Relaxed structures: VCrCl6

In a sheet of VCrCl6, a fraction x of the Cl atoms was replaced by Br. Every composition used one cell of 8 atoms with 6 of these sites, and the atoms and the in-plane lattice relaxed.

A sheet of VCrBr3Cl3, spin-polarized, relaxed in PBEsol (VASP):
8
Lattice="6.173 0.0354 0 -3.0557 5.3175 0 0 0 15.7503" pbc="T T F"
Br 3.944 0.044 6.351
Cl 1.161 2.014 6.547
Cl 4.188 3.409 6.589
Cr 3.074 1.791 7.862
V -0.03 3.541 7.858
Cl 2.25 0.023 9.142
Br 5.094 1.851 9.301
Br 2.017 3.456 9.351

A sheet of VCrBr5Cl, spin-polarized, relaxed in PBEsol (VASP):
8
Lattice="6.2663 0.0751 0 -3.0679 5.4211 0 0 0 15.8073" pbc="T T F"
Br 3.997 0.056 6.43
Br 4.265 3.549 6.464
Cl 1.212 2.065 6.582
Cr 3.131 1.853 7.892
V 0.022 3.612 7.887
Br 2.236 0.03 9.319
Br 5.185 1.941 9.287
Br 2.08 3.533 9.37
